Hexagonal TiTaSi2 from first principles

The starting structure is that of TiSi (Pmm2), with half of the Ti replaced by Ta in one ordered arrangement.

Method
Structure relaxed by PBEsol in the program VASP. Also run on that structure: r2SCAN (GPAW). Relaxed separately: the machine-learned potential PET-OMAD-S.

Computing times, on virtual CPUs of a shared server
Method | k-points | One run
PBEsol (VASP) | 5×14×14 | not given
r2SCAN (GPAW) | 5×14×14 | 5.3 min on 2 CPUs
PET-OMAD-S | n/a | under 1 s on 1 CPU
One run is the wall time to compute the 4-atom cell from scratch, at fixed geometry with those k-points, plus any analysis of its bands, orbitals and charges, which differs between methods.

The density of states is a broadened average over interpolated bands, and can be 20% or more from the value at the Fermi level itself. PBEsol: This metal's shear constants change too much with the k-mesh or smearing to give. The Fermi velocity is from interpolated bands, which at times puts it 10 to 20% too low.

Structure
The crystal is hexagonal (P-6m2). Its primitive cell in extended XYZ format, in Å:
4
Lattice="0 -8.2648 0 -2.5178 0 1.4537 -2.5178 0 -1.4537" pbc="T T T"
Si -3.193 -2.029 0
Si -3.193 -6.235 0
Ti -4.872 0 0
Ta -4.872 -4.132 0

Properties
Formation energy (eV/atom): PBEsol gives −0.456, PET-OMAD-S gives −0.467
Volume per atom (Å³): PBEsol gives 15.12, PET-OMAD-S gives 15.11
Bulk modulus (GPa): PBEsol gives 170, PET-OMAD-S gives 162
Density of states at E_F (states/eV per atom): PBEsol gives 0.42, r2SCAN gives 0.37
Highest phonon at Γ (cm⁻¹): PBEsol gives 416, PET-OMAD-S gives 430
Mean Fermi velocity (10⁵ m/s): PBEsol gives 6.6, r2SCAN gives 7.3

It has no band gap in PBEsol, and the states at the Fermi level are mainly Ti d and Ta d.

Stability
At 0 K, PBEsol finds no imaginary vibration at the zone centre.